Relaxed structures: Ag6Al5

One point defect at a time was put into Ag6Al5: Al vacancy (next to 8 Ag and 4 Al); Al vacancy (next to 4 Ag and 8 Al); Ag vacancy (site 1 of 6). The perfect cell has 33 atoms. Its lattice was held, and the atoms relaxed.

A neutral Al vacancy (next to 8 Ag and 4 Al) in Ag6Al5 (Cm), 33-atom cell, relaxed in r2SCAN:
32
Lattice="0.2597 0 -8.4197 -7.3854 -4.3746 0.0091 -7.3854 4.3746 0.0091" pbc="T T T"
Ag -7.138 -1.447 -8.38
Ag 0.245 0 -8.403
Ag -7.138 1.447 -8.38
Ag -2.423 0 -7.572
Ag -9.814 -1.45 -7.536
Ag -9.814 1.45 -7.536
Ag -5.219 -2.902 -6.726
Ag -5.172 0 -6.731
Ag -5.219 2.902 -6.726
Al -7.905 -2.882 -6.027
Al -7.905 2.882 -6.027
Ag -3.114 -1.482 -5.161
Ag -10.548 0 -5.168
Ag -3.114 1.482 -5.161
Al -5.862 -1.452 -4.547
Al -13.276 0 -4.51
Al -5.862 1.452 -4.547
Ag -8.486 -1.451 -3.617
Ag -1.12 0 -3.634
Ag -8.486 1.451 -3.617
Al -11.261 -1.446 -2.984
Al -3.873 0 -3.013
Al -11.261 1.446 -2.984
Al -6.581 -2.919 -2.227
Al -6.589 0 -2.249
Al -6.581 2.919 -2.227
Al -9.368 -2.915 -1.387
Al -9.368 2.915 -1.387
Al -9.347 0 -1.344
Ag -4.676 -1.452 -0.791
Ag -12.056 0 -0.758
Ag -4.676 1.452 -0.791

A neutral Al vacancy (next to 8 Ag and 4 Al) in Ag6Al5 (Cm), 33-atom cell, relaxed in PBEsol:
32
Lattice="0.2386 0 -8.3189 -7.3481 -4.378 -0.0083 -7.3481 4.378 -0.0083" pbc="T T T"
Ag -7.108 -1.439 -8.276
Ag 0.237 0 -8.292
Ag -7.108 1.439 -8.276
Ag -9.793 -1.447 -7.47
Ag -2.428 0 -7.479
Ag -9.793 1.447 -7.47
Ag -5.205 -2.909 -6.67
Ag -5.147 0 -6.682
Ag -5.205 2.909 -6.67
Al -7.912 -2.861 -6.002
Al -7.912 2.861 -6.002
Ag -3.129 -1.481 -5.107
Ag -10.507 0 -5.128
Ag -3.129 1.481 -5.107
Al -5.869 -1.438 -4.544
Al -13.224 0 -4.518
Al -5.869 1.438 -4.544
Ag -8.461 -1.452 -3.585
Ag -1.125 0 -3.597
Ag -8.461 1.452 -3.585
Al -11.205 -1.449 -2.98
Al -3.851 0 -2.985
Al -11.205 1.449 -2.98
Al -6.549 -2.915 -2.207
Al -6.557 0 -2.217
Al -6.549 2.915 -2.207
Al -9.301 -2.916 -1.354
Al -9.301 2.916 -1.354
Al -9.287 0 -1.319
Ag -4.637 -1.455 -0.795
Ag -11.986 0 -0.786
Ag -4.637 1.455 -0.795

A neutral Al vacancy (next to 4 Ag and 8 Al) in Ag6Al5 (Cm), 33-atom cell, relaxed in r2SCAN:
32
Lattice="0.2597 0 -8.4197 -7.3854 -4.3746 0.0091 -7.3854 4.3746 0.0091" pbc="T T T"
Ag -14.506 0 -8.295
Ag -2.45 0 -7.558
Ag -9.812 -1.457 -7.539
Ag -9.812 1.457 -7.539
Ag -5.197 -2.939 -6.674
Ag -5.21 0 -6.732
Ag -5.197 2.939 -6.674
Al -7.881 0 -6.08
Al -7.862 -2.924 -6.02
Al -7.862 2.924 -6.02
Ag -3.172 -1.466 -5.161
Ag -3.172 1.466 -5.161
Ag -10.539 0 -5.141
Al -5.867 -1.455 -4.516
Al -5.867 1.455 -4.516
Ag -8.473 -1.472 -3.653
Ag -1.095 0 -3.672
Ag -8.473 1.472 -3.653
Al -11.31 -1.454 -3.012
Al -3.875 0 -2.969
Al -11.31 1.454 -3.012
Al -6.586 -2.941 -2.244
Al -6.552 0 -2.197
Al -6.586 2.941 -2.244
Al -9.365 -2.92 -1.405
Al -9.377 0 -1.418
Al -9.365 2.92 -1.405
Ag -4.654 -1.47 -0.756
Ag -12.06 0 -0.782
Ag -4.654 1.47 -0.756
Ag -7.397 -1.473 -0.002
Ag -7.397 1.473 -0.002

A neutral Al vacancy (next to 4 Ag and 8 Al) in Ag6Al5 (Cm), 33-atom cell, relaxed in PBEsol:
32
Lattice="0.2386 0 -8.3189 -7.3481 -4.378 -0.0083 -7.3481 4.378 -0.0083" pbc="T T T"
Ag -7.103 -1.478 -8.326
Ag -7.103 1.478 -8.326
Ag -14.44 0 -8.228
Ag -9.786 -1.46 -7.474
Ag -2.461 0 -7.472
Ag -9.786 1.46 -7.474
Ag -5.206 0 -6.672
Ag -5.186 -2.945 -6.615
Ag -5.186 2.945 -6.615
Al -7.853 -2.934 -5.98
Al -7.888 0 -6.043
Al -7.853 2.934 -5.98
Ag -3.176 -1.465 -5.112
Ag -10.508 0 -5.113
Ag -3.176 1.465 -5.112
Al -5.854 -1.464 -4.497
Al -5.854 1.464 -4.497
Ag -8.454 -1.471 -3.624
Ag -1.116 0 -3.624
Ag -8.454 1.471 -3.624
Al -11.256 -1.45 -3.011
Al -11.256 1.45 -3.011
Al -3.855 0 -2.945
Al -6.555 -2.954 -2.235
Al -6.517 0 -2.177
Al -6.555 2.954 -2.235
Al -9.303 -2.924 -1.374
Al -9.31 0 -1.388
Al -9.303 2.924 -1.374
Ag -4.619 -1.475 -0.762
Ag -11.983 0 -0.802
Ag -4.619 1.475 -0.762

A neutral Ag vacancy (site 1 of 6) in Ag6Al5 (Cm), 33-atom cell, relaxed in r2SCAN:
32
Lattice="0.2597 0 -8.4197 -7.3854 -4.3746 0.0091 -7.3854 4.3746 0.0091" pbc="T T T"
Ag -7.136 -1.496 -8.401
Ag -7.136 1.496 -8.401
Ag -9.806 -1.461 -7.551
Ag -2.313 0 -7.572
Ag -9.806 1.461 -7.551
Ag -5.219 -2.922 -6.751
Ag -5.219 2.922 -6.751
Ag -5.186 0 -6.723
Al -7.878 -2.932 -6.065
Al -7.878 2.932 -6.065
Al -7.868 0 -6.045
Ag -3.158 -1.446 -5.159
Ag -10.566 0 -5.177
Ag -3.158 1.446 -5.159
Al -5.88 -1.473 -4.516
Al -13.277 0 -4.548
Al -5.88 1.473 -4.516
Ag -8.506 -1.466 -3.691
Ag -8.506 1.466 -3.691
Ag -1.109 0 -3.56
Al -11.27 -1.456 -2.968
Al -3.911 0 -2.977
Al -11.27 1.456 -2.968
Al -6.583 -2.935 -2.174
Al -6.606 0 -2.223
Al -6.583 2.935 -2.174
Al -9.347 -2.911 -1.375
Al -9.366 0 -1.429
Al -9.347 2.911 -1.375
Ag -4.66 -1.46 -0.757
Ag -4.66 1.46 -0.757
Ag -12.111 0 -0.739

A neutral Ag vacancy (site 1 of 6) in Ag6Al5 (Cm), 33-atom cell, relaxed in PBEsol:
32
Lattice="0.2386 0 -8.3189 -7.3481 -4.378 -0.0083 -7.3481 4.378 -0.0083" pbc="T T T"
Ag -7.105 -1.478 -8.308
Ag -7.105 1.478 -8.308
Ag -9.787 -1.459 -7.481
Ag -2.368 0 -7.481
Ag -9.787 1.459 -7.481
Ag -5.216 -2.927 -6.695
Ag -5.187 0 -6.655
Ag -5.216 2.927 -6.695
Al -7.881 -2.947 -6.062
Al -7.881 2.947 -6.062
Al -7.877 0 -6.008
Ag -3.167 -1.448 -5.105
Ag -10.541 0 -5.138
Ag -3.167 1.448 -5.105
Al -5.87 -1.482 -4.497
Al -13.23 0 -4.542
Al -5.87 1.482 -4.497
Ag -8.477 -1.473 -3.672
Ag -8.477 1.473 -3.672
Ag -1.115 0 -3.522
Al -11.2 -1.459 -2.956
Al -3.884 0 -2.953
Al -11.2 1.459 -2.956
Al -6.571 0 -2.207
Al -6.546 -2.946 -2.135
Al -6.546 2.946 -2.135
Al -9.297 0 -1.404
Al -9.265 -2.922 -1.335
Al -9.265 2.922 -1.335
Ag -4.62 -1.46 -0.762
Ag -12.023 0 -0.762
Ag -4.62 1.46 -0.762
